Relaxed structures from a DFT study of In on Cd's site in CdSe (P63mc)

They can include metastable forms and reference structures, such as a clean host or a free molecule. Learned potentials proposed many of the starting structures, and made any amorphous part.

A periodic cell (Cd23InSe24, charge +1), relaxed in r2SCAN+rVV10:
48
Lattice="8.6326 0 -7.0431 -4.3163 7.476 -7.0431 4.3163 7.476 7.0431" pbc="T T T"
Se 4.303 4.979 -7.917
Se 2.15 8.72 -7.932
Se 6.464 8.713 -7.929
Cd 4.294 2.51 -7.014
Cd 2.147 6.23 -7.036
Cd 6.431 6.234 -7.026
Cd 4.308 9.963 -7.033
Cd 8.623 9.954 -7.032
Cd 6.482 13.668 -7.029
Se 4.32 2.503 -4.378
Se 8.643 2.498 -4.447
Se -2.158 6.227 -4.38
Se 2.158 6.24 -4.391
Se 6.473 6.234 -4.394
Se 0.011 9.976 -4.4
Se 4.322 9.973 -4.394
Se 8.634 9.965 -4.387
Se 6.484 13.707 -4.397
Cd 0.013 4.976 -3.555
Cd 6.458 1.232 -3.527
Cd 4.312 5 -3.517
Cd 8.632 5.021 -3.519
Cd -2.116 8.711 -3.523
Cd 2.17 8.73 -3.515
Cd 6.474 8.727 -3.514
Cd 0.02 12.463 -3.519
Cd 4.325 12.459 -3.518
Cd 8.632 12.451 -3.515
Se 2.115 1.259 -0.859
Se -0.008 4.937 -0.857
Se 4.311 4.984 -0.875
Se 8.633 4.981 -0.883
Se 2.144 8.705 -0.87
Se 6.487 8.715 -0.87
Se 10.826 8.742 -0.856
Se -0.005 12.445 -0.878
Se 4.303 12.47 -0.873
In -0.002 2.488 -0.004
Cd 4.335 2.51 0.01
Cd 2.181 6.231 0.03
Cd 6.473 6.224 0.006
Cd 4.313 9.962 -0.027
Cd 2.138 13.668 0.025
Se 4.323 9.97 2.633
Se 2.17 6.233 2.666
Se 6.487 6.233 2.652
Cd 2.169 8.736 3.49
Cd 6.471 8.723 3.488

A periodic cell (Cd23InSe24, charge -1), relaxed in r2SCAN+rVV10:
48
Lattice="8.6326 0 -7.0431 -4.3163 7.476 -7.0431 4.3163 7.476 7.0431" pbc="T T T"
Cd 4.364 5.031 -10.586
Cd 2.199 8.776 -10.482
Se 4.332 4.927 -7.952
Se 2.062 8.702 -7.852
Se 6.47 8.676 -7.833
Cd -2.159 6.393 -7.152
Cd 6.571 6.15 -7.061
Cd 2.184 6.178 -7.095
Cd 4.266 9.922 -7.073
Cd 6.524 13.648 -7.032
In 7.301 3.19 -6.379
Se -2.115 6.236 -4.477
Se 4.297 2.432 -4.405
Se 2.268 6.241 -4.444
Se 6.556 6.268 -4.373
Se 0.063 9.983 -4.405
Se 4.352 10.026 -4.413
Se 8.659 10.005 -4.408
Se 6.511 13.765 -4.385
Se 8.787 2.443 -4.167
Cd 4.405 4.943 -3.554
Cd 0.06 5.025 -3.636
Cd 2.223 8.733 -3.546
Cd 6.499 8.763 -3.543
Cd 4.335 12.525 -3.545
Cd 8.697 4.988 -3.434
Cd -1.989 8.649 -3.428
Cd 2.149 1.304 -3.315
Se 0.103 4.963 -1.017
Se 10.72 8.576 -0.99
Se 4.378 4.897 -0.899
Se 2.17 8.686 -0.901
Se 6.385 8.681 -0.901
Se 0.044 12.416 -0.88
Se 4.288 12.478 -0.896
Se 8.631 4.965 -0.795
Se 1.811 1.408 -0.736
Cd 2.215 6.161 -0.079
Cd 8.574 9.847 -0.061
Cd 4.108 2.378 -0.019
Cd 6.46 6.21 0.045
Cd 0.02 9.929 -0.004
Cd 4.276 9.987 -0.012
Se 2.175 6.213 2.577
Se 4.355 9.974 2.606
Se 6.475 6.31 2.685
Cd 2.192 8.72 3.441
Cd 4.33 5.005 3.52

A periodic cell (Cd23InSe24, atomic moments summing to 0.6 μB), relaxed in r2SCAN+rVV10:
48
Lattice="8.6326 0 -7.0431 -4.3163 7.476 -7.0431 4.3163 7.476 7.0431" pbc="T T T"
Cd 4.315 4.98 -10.555
Cd 2.14 8.711 -10.557
Se 4.303 4.971 -7.917
Se 2.147 8.714 -7.922
Se 6.46 8.716 -7.917
In 8.613 2.489 -7.042
Cd 2.147 6.225 -7.039
Cd 6.434 6.234 -7.026
Cd 0.014 9.979 -7.035
Cd 4.301 9.958 -7.035
Cd 8.62 9.957 -7.041
Cd 6.473 13.659 -7.023
Se 4.317 2.496 -4.39
Se 8.642 2.485 -4.38
Se -2.164 6.221 -4.401
Se 2.161 6.233 -4.398
Se 6.479 6.227 -4.391
Se 0.003 9.964 -4.399
Se 4.317 9.966 -4.395
Se 8.624 9.969 -4.398
Se 6.476 13.703 -4.391
Cd 0.004 4.981 -3.566
Cd 4.316 4.994 -3.521
Cd 8.635 5.006 -3.498
Cd -2.124 8.699 -3.507
Cd 2.162 8.725 -3.523
Cd 6.471 8.722 -3.519
Cd 0.004 12.456 -3.524
Cd 4.316 12.456 -3.523
Se 2.154 1.241 -0.889
Se -0.012 4.99 -0.895
Se 4.306 4.98 -0.882
Se 8.622 4.976 -0.866
Se 2.142 8.715 -0.882
Se 6.465 8.712 -0.877
Se 10.763 8.696 -0.897
Se -0.006 12.447 -0.884
Se 4.311 12.457 -0.88
Cd 2.166 6.236 0.006
Cd 6.461 6.225 -0.003
Cd 4.302 9.962 -0.019
Cd 8.599 9.968 0.017
Cd 2.146 13.676 0.005
Se 2.161 6.218 2.643
Se 6.473 6.221 2.642
Se 4.314 9.963 2.631
Cd 2.151 8.72 3.469
Cd 6.469 8.715 3.481

A periodic cell (Cd47InSe48, charge +1), relaxed in r2SCAN+rVV10:
96
Lattice="0 0 14.0861 12.9489 7.476 0 0 14.9521 0" pbc="T T T"
Cd 4.342 2.517 0.021
Cd 2.193 6.234 0.028
Cd 6.479 6.231 0.013
Cd 4.316 9.965 0.004
Cd 8.606 9.993 0.028
Cd 2.141 13.664 0.026
Cd 6.464 13.707 0.014
Cd 10.747 13.71 0.024
Cd 8.631 17.441 0.003
Cd 12.947 17.431 0.014
Cd 10.801 21.14 0.022
Se 0.005 2.493 2.605
Se 4.319 9.968 2.646
Se 8.635 17.445 2.644
Se 4.327 2.502 2.654
Se 2.171 6.232 2.659
Se 6.48 6.232 2.653
Se 0.002 9.964 2.654
Se 8.629 9.977 2.66
Se 2.155 13.696 2.658
Se 6.473 13.708 2.654
Se 10.781 13.707 2.656
Se 10.797 21.172 2.655
Cd 0.001 5.027 3.525
Cd 4.331 4.991 3.546
Cd 2.163 8.732 3.536
Cd 6.467 8.72 3.537
Cd 10.761 8.702 3.521
Cd 0.001 12.446 3.547
Cd 4.324 12.453 3.536
Cd 8.622 12.468 3.547
Cd 2.2 16.179 3.522
Cd 6.487 16.196 3.535
Cd 10.789 16.207 3.535
Cd 8.629 19.93 3.534
Se 2.16 1.248 6.159
Se 0.002 4.982 6.161
Se 4.32 4.984 6.184
Se 2.161 8.722 6.176
Se 6.477 8.724 6.177
Se 10.796 8.724 6.158
Se 0.001 12.459 6.185
Se 4.317 12.459 6.176
Se 8.634 12.461 6.185
Se 6.476 16.199 6.175
Se 10.792 16.196 6.176
Se 8.637 19.937 6.175
Cd 0.004 2.492 7.028
Cd 2.161 6.232 7.044
Cd 6.481 6.232 7.048
Cd 10.791 6.231 7.046
Cd 0.002 9.964 7.048
Cd 8.635 9.967 7.044
Cd 2.161 13.706 7.043
Cd 6.473 13.708 7.048
Cd 10.793 13.707 7.048
Cd 4.321 17.443 7.046
Cd 8.635 17.445 7.049
Cd 4.319 9.968 7.052
Se 0.004 2.492 9.68
Se 2.161 6.233 9.694
Se 6.478 6.231 9.692
Se 10.791 6.233 9.696
Se 0.002 9.964 9.693
Se 4.318 9.968 9.698
Se 8.633 9.966 9.694
Se 2.162 13.705 9.694
Se 6.474 13.707 9.693
Se 10.795 13.705 9.698
Se 4.319 17.442 9.696
Se 8.636 17.444 9.695
Cd 0.007 4.982 10.525
Cd 10.794 8.727 10.526
Cd 0 12.455 10.549
Cd 2.159 16.196 10.524
Cd 4.323 4.987 10.553
Cd 2.16 8.727 10.568
Cd 6.472 8.72 10.566
Cd 4.322 12.457 10.566
Cd 8.63 12.462 10.552
Cd 6.482 16.196 10.563
Cd 10.792 16.201 10.565
Cd 8.631 19.933 10.563
Se 2.125 1.259 13.225
Se 4.322 4.987 13.202
Se 8.636 4.988 13.212
Se 2.155 8.709 13.216
Se 6.483 8.722 13.214
Se 10.822 8.738 13.227
Se 12.946 12.421 13.226
Se 4.306 12.465 13.215
Se 8.62 12.46 13.202
Se 6.464 16.196 13.212
Se 10.792 16.185 13.213
Se 12.946 19.921 13.199
In 0 2.489 14.084

A periodic cell (Cd23InSe24, charge +1), relaxed in HSE06:
48
Lattice="8.6326 0 -7.0431 -4.3163 7.476 -7.0431 4.3163 7.476 7.0431" pbc="T T T"
Se 4.303 4.979 -7.917
Se 2.15 8.72 -7.932
Se 6.464 8.713 -7.929
Cd 4.294 2.51 -7.014
Cd 2.147 6.23 -7.036
Cd 6.431 6.234 -7.026
Cd 4.308 9.963 -7.033
Cd 8.623 9.954 -7.032
Cd 6.482 13.668 -7.029
Se 4.32 2.503 -4.378
Se 8.643 2.498 -4.447
Se -2.158 6.227 -4.38
Se 2.158 6.24 -4.391
Se 6.473 6.234 -4.394
Se 0.011 9.976 -4.4
Se 4.322 9.973 -4.394
Se 8.634 9.965 -4.387
Se 6.484 13.707 -4.397
Cd 0.013 4.976 -3.555
Cd 6.458 1.232 -3.527
Cd 4.312 5 -3.517
Cd 8.632 5.021 -3.519
Cd -2.116 8.711 -3.523
Cd 2.17 8.73 -3.515
Cd 6.474 8.727 -3.514
Cd 0.02 12.463 -3.519
Cd 4.325 12.459 -3.518
Cd 8.632 12.451 -3.515
Se 2.115 1.259 -0.859
Se -0.008 4.937 -0.857
Se 4.311 4.984 -0.875
Se 8.633 4.981 -0.883
Se 2.144 8.705 -0.87
Se 6.487 8.715 -0.87
Se 10.826 8.742 -0.856
Se -0.005 12.445 -0.878
Se 4.303 12.47 -0.873
In -0.002 2.488 -0.004
Cd 4.335 2.51 0.01
Cd 2.181 6.231 0.03
Cd 6.473 6.224 0.006
Cd 4.313 9.962 -0.027
Cd 2.138 13.668 0.025
Se 4.323 9.97 2.633
Se 2.17 6.233 2.666
Se 6.487 6.233 2.652
Cd 2.169 8.736 3.49
Cd 6.471 8.723 3.488

A periodic cell (Cd23InSe24, net moment 1 μB), relaxed in HSE06:
48
Lattice="8.6326 0 -7.0431 -4.3163 7.476 -7.0431 4.3163 7.476 7.0431" pbc="T T T"
Cd 4.315 4.98 -10.555
Cd 2.14 8.711 -10.557
Se 4.303 4.971 -7.917
Se 2.147 8.714 -7.922
Se 6.46 8.716 -7.917
In 8.613 2.489 -7.042
Cd 2.147 6.225 -7.039
Cd 6.434 6.234 -7.026
Cd 0.014 9.979 -7.035
Cd 4.301 9.958 -7.035
Cd 8.62 9.957 -7.041
Cd 6.473 13.659 -7.023
Se 4.317 2.496 -4.39
Se 8.642 2.485 -4.38
Se -2.164 6.221 -4.401
Se 2.161 6.233 -4.398
Se 6.479 6.227 -4.391
Se 0.003 9.964 -4.399
Se 4.317 9.966 -4.395
Se 8.624 9.969 -4.398
Se 6.476 13.703 -4.391
Cd 0.004 4.981 -3.566
Cd 4.316 4.994 -3.521
Cd 8.635 5.006 -3.498
Cd -2.124 8.699 -3.507
Cd 2.162 8.725 -3.523
Cd 6.471 8.722 -3.519
Cd 0.004 12.456 -3.524
Cd 4.316 12.456 -3.523
Se 2.154 1.241 -0.889
Se -0.012 4.99 -0.895
Se 4.306 4.98 -0.882
Se 8.622 4.976 -0.866
Se 2.142 8.715 -0.882
Se 6.465 8.712 -0.877
Se 10.763 8.696 -0.897
Se -0.006 12.447 -0.884
Se 4.311 12.457 -0.88
Cd 2.166 6.236 0.006
Cd 6.461 6.225 -0.003
Cd 4.302 9.962 -0.019
Cd 8.599 9.968 0.017
Cd 2.146 13.676 0.005
Se 2.161 6.218 2.643
Se 6.473 6.221 2.642
Se 4.314 9.963 2.631
Cd 2.151 8.72 3.469
Cd 6.469 8.715 3.481

A periodic cell (Cd23InSe24, charge -1), relaxed in HSE06:
48
Lattice="8.6326 0 -7.0431 -4.3163 7.476 -7.0431 4.3163 7.476 7.0431" pbc="T T T"
Cd 4.368 5.027 -10.583
Cd 2.199 8.764 -10.481
Se 4.334 4.935 -7.944
Se 2.064 8.708 -7.855
Se 6.468 8.691 -7.843
Cd 2.185 6.186 -7.093
Cd 6.551 6.178 -7.066
Cd -2.166 6.382 -7.133
Cd 4.263 9.925 -7.069
Cd 6.515 13.645 -7.032
In 7.3 3.198 -6.383
Se -2.101 6.229 -4.457
Se 4.312 2.438 -4.397
Se 2.267 6.235 -4.446
Se 6.556 6.251 -4.385
Se 0.065 9.971 -4.398
Se 4.357 10.017 -4.411
Se 8.66 10.001 -4.409
Se 6.512 13.752 -4.385
Se 8.771 2.442 -4.151
Cd 4.409 4.945 -3.56
Cd 0.071 5.007 -3.628
Cd 2.226 8.726 -3.552
Cd 6.503 8.747 -3.547
Cd 4.337 12.515 -3.543
Cd 8.693 4.982 -3.437
Cd -1.996 8.651 -3.433
Cd 2.159 1.299 -3.332
Se 0.087 5.01 -1.011
Se 10.692 8.574 -0.991
Se 4.372 4.91 -0.903
Se 2.166 8.695 -0.905
Se 6.394 8.688 -0.903
Se 0.037 12.419 -0.881
Se 4.287 12.491 -0.893
Se 1.853 1.389 -0.756
Se 8.623 4.963 -0.801
Cd 2.216 6.174 -0.075
Cd 8.568 9.861 -0.051
Cd 4.119 2.394 -0.016
Cd 6.458 6.214 0.043
Cd 0.017 9.933 -0.004
Cd 4.277 9.995 -0.019
Se 2.18 6.202 2.582
Se 4.351 9.966 2.604
Se 6.478 6.297 2.686
Cd 2.19 8.71 3.44
Cd 4.332 4.993 3.517

A periodic cell (Cd23InSe24, charge +1), relaxed in DD-RSH-CAM:
48
Lattice="8.6326 0 -7.0431 -4.3163 7.476 -7.0431 4.3163 7.476 7.0431" pbc="T T T"
Se 4.303 4.979 -7.917
Se 2.15 8.72 -7.932
Se 6.464 8.713 -7.929
Cd 4.294 2.51 -7.014
Cd 2.147 6.23 -7.036
Cd 6.431 6.234 -7.026
Cd 4.308 9.963 -7.033
Cd 8.623 9.954 -7.032
Cd 6.482 13.668 -7.029
Se 4.32 2.503 -4.378
Se 8.643 2.498 -4.447
Se -2.158 6.227 -4.38
Se 2.158 6.24 -4.391
Se 6.473 6.234 -4.394
Se 0.011 9.976 -4.4
Se 4.322 9.973 -4.394
Se 8.634 9.965 -4.387
Se 6.484 13.707 -4.397
Cd 0.013 4.976 -3.555
Cd 6.458 1.232 -3.527
Cd 4.312 5 -3.517
Cd 8.632 5.021 -3.519
Cd -2.116 8.711 -3.523
Cd 2.17 8.73 -3.515
Cd 6.474 8.727 -3.514
Cd 0.02 12.463 -3.519
Cd 4.325 12.459 -3.518
Cd 8.632 12.451 -3.515
Se 2.115 1.259 -0.859
Se -0.008 4.937 -0.857
Se 4.311 4.984 -0.875
Se 8.633 4.981 -0.883
Se 2.144 8.705 -0.87
Se 6.487 8.715 -0.87
Se 10.826 8.742 -0.856
Se -0.005 12.445 -0.878
Se 4.303 12.47 -0.873
In -0.002 2.488 -0.004
Cd 4.335 2.51 0.01
Cd 2.181 6.231 0.03
Cd 6.473 6.224 0.006
Cd 4.313 9.962 -0.027
Cd 2.138 13.668 0.025
Se 4.323 9.97 2.633
Se 2.17 6.233 2.666
Se 6.487 6.233 2.652
Cd 2.169 8.736 3.49
Cd 6.471 8.723 3.488

A periodic cell (Cd23InSe24, net moment 1 μB), relaxed in DD-RSH-CAM:
48
Lattice="8.6326 0 -7.0431 -4.3163 7.476 -7.0431 4.3163 7.476 7.0431" pbc="T T T"
Cd 4.317 4.984 -10.557
Cd 2.147 8.714 -10.554
Se 4.306 4.97 -7.916
Se 2.143 8.711 -7.917
Se 6.459 8.715 -7.913
In 8.605 2.482 -7.041
Cd 2.148 6.222 -7.042
Cd 6.443 6.231 -7.032
Cd 0.006 9.973 -7.037
Cd 4.299 9.956 -7.042
Cd 8.617 9.956 -7.042
Cd 6.465 13.669 -7.031
Se 4.323 2.496 -4.395
Se 8.643 2.488 -4.388
Se -2.162 6.228 -4.402
Se 2.166 6.233 -4.398
Se 6.482 6.228 -4.394
Se 0.002 9.967 -4.398
Se 4.32 9.969 -4.397
Se 8.628 9.973 -4.399
Se 6.479 13.71 -4.395
Cd 0.005 4.985 -3.56
Cd 4.321 4.99 -3.522
Cd 8.637 5.002 -3.502
Cd -2.13 8.705 -3.505
Cd 2.163 8.725 -3.524
Cd 6.476 8.722 -3.522
Cd 0.003 12.457 -3.522
Cd 4.32 12.46 -3.525
Se 2.139 1.248 -0.883
Se -0.013 4.97 -0.892
Se 4.302 4.977 -0.879
Se 8.615 4.973 -0.865
Se 2.14 8.714 -0.88
Se 6.459 8.709 -0.877
Se 10.776 8.703 -0.888
Se -0.011 12.449 -0.879
Se 4.308 12.454 -0.879
Cd 2.16 6.23 -0.001
Cd 6.459 6.222 -0.001
Cd 4.301 9.959 -0.017
Cd 8.604 9.962 0.008
Cd 2.144 13.681 0.001
Se 2.161 6.22 2.638
Se 6.474 6.224 2.645
Se 4.314 9.965 2.636
Cd 2.151 8.718 3.483
Cd 6.475 8.719 3.487

A periodic cell (Cd23InSe24, charge -1), relaxed in DD-RSH-CAM:
48
Lattice="8.6326 0 -7.0431 -4.3163 7.476 -7.0431 4.3163 7.476 7.0431" pbc="T T T"
Cd 4.368 5.027 -10.586
Cd 2.198 8.765 -10.48
Se 4.333 4.936 -7.947
Se 2.06 8.709 -7.854
Se 6.468 8.69 -7.843
Cd 2.185 6.186 -7.093
Cd 6.55 6.176 -7.065
Cd -2.17 6.387 -7.133
Cd 4.262 9.925 -7.07
Cd 6.518 13.646 -7.032
In 7.314 3.19 -6.389
Se -2.1 6.228 -4.458
Se 4.309 2.435 -4.395
Se 2.268 6.235 -4.446
Se 6.557 6.253 -4.384
Se 0.067 9.972 -4.399
Se 4.357 10.018 -4.412
Se 8.661 10.002 -4.409
Se 6.512 13.754 -4.385
Se 8.773 2.442 -4.156
Cd 4.41 4.944 -3.562
Cd 0.072 5.004 -3.628
Cd 2.227 8.725 -3.552
Cd 6.503 8.748 -3.546
Cd 4.336 12.515 -3.544
Cd 8.693 4.982 -3.436
Cd -1.995 8.65 -3.434
Cd 2.154 1.3 -3.326
Se 0.088 5.002 -1.01
Se 10.7 8.576 -0.99
Se 4.374 4.908 -0.904
Se 2.165 8.693 -0.905
Se 6.394 8.689 -0.902
Se 0.038 12.418 -0.882
Se 4.285 12.493 -0.892
Se 8.625 4.964 -0.799
Se 1.837 1.398 -0.748
Cd 2.217 6.172 -0.076
Cd 4.113 2.396 -0.016
Cd 6.458 6.215 0.043
Cd 0.017 9.933 -0.004
Cd 8.571 9.862 -0.05
Cd 4.276 9.995 -0.02
Se 2.179 6.203 2.581
Se 4.352 9.966 2.602
Se 6.477 6.299 2.688
Cd 2.192 8.71 3.44
Cd 4.332 4.993 3.517
